LaYIr2B2N2 (P4mm)

The starting structure is a calculated one from the Open Quantum Materials Database.

We optimised the atoms and lattice with plane-wave r2SCAN in our DFT code, keeping the symmetry. For comparison we relaxed it with PBEsol (our DFT code).

Computing times, on virtual CPUs of a shared AMD EPYC server
Method | k-points | One run
r2SCAN (our DFT code) | 10×10×5 | 53 s on 1 CPU
PBEsol (our DFT code) | 10×10×5 | 37 s on 1 CPU
revTPSS (VASP) | 10×10×5 | not given
HSE06 (our DFT code) | 8×8×4 | 98 s on 4 CPUs
HSE12s (our DFT code) | 8×8×4 | 73 s on 4 CPUs
One run is the wall time to compute the 8-atom cell from scratch, at fixed geometry with those k-points, plus any analysis of its bands, orbitals and charges, which differs between methods.

The resistivity is only the part that phonons cause in a perfect, ordered crystal, by the Boltzmann equation with harmonic phonons and no thermal expansion. In tests, half of 74 compounds measured 1.1 to 2 times r2SCAN's value, or 1.2 to 2.1 times PBEsol's, in part from their defects. A quarter measured more, carbides often several times as much, and a few about a third less than was computed. Spin-orbit coupling is left out, and can matter with Ir: in tests with Ta, W, Re, Ir and Pt, leaving it out put the resistivity 4 to 36% low. The mean over directions is the inverse of the mean conductivity, and is near a polycrystal's value.

Formation energy (eV/atom): r2SCAN gives −1.252, PBEsol gives −1.177
Volume per atom (Å³): r2SCAN gives 13.59, PBEsol gives 13.33
Resistivity from phonons at 300 K (mean over directions), in μΩ cm: r2SCAN gives 35.7, PBEsol gives 32.6
Bulk modulus (GPa): PBEsol gives 211

It has no band gap in r2SCAN. It has none in HSE06 or HSE12s either.

At 0 K, r2SCAN finds no imaginary vibration in a supercell of 256 atoms.

{"space_group": "P4mm (No. 99)", "abc_angstrom": [3.802, 3.802, 7.522], "angles": [90, 90, 90], "sites": [["B", "1a", 0, 0, 0.5186], ["B", "1b", 0.5, 0.5, 0.8173], ["N", "1a", 0, 0, 0.3204], ["N", "1b", 0.5, 0.5, 0.0187], ["Y", "1b", 0.5, 0.5, 0.3315], ["La", "1a", 0, 0, 0.9998], ["Ir", "2c", 0, 0.5, 0.6629]]}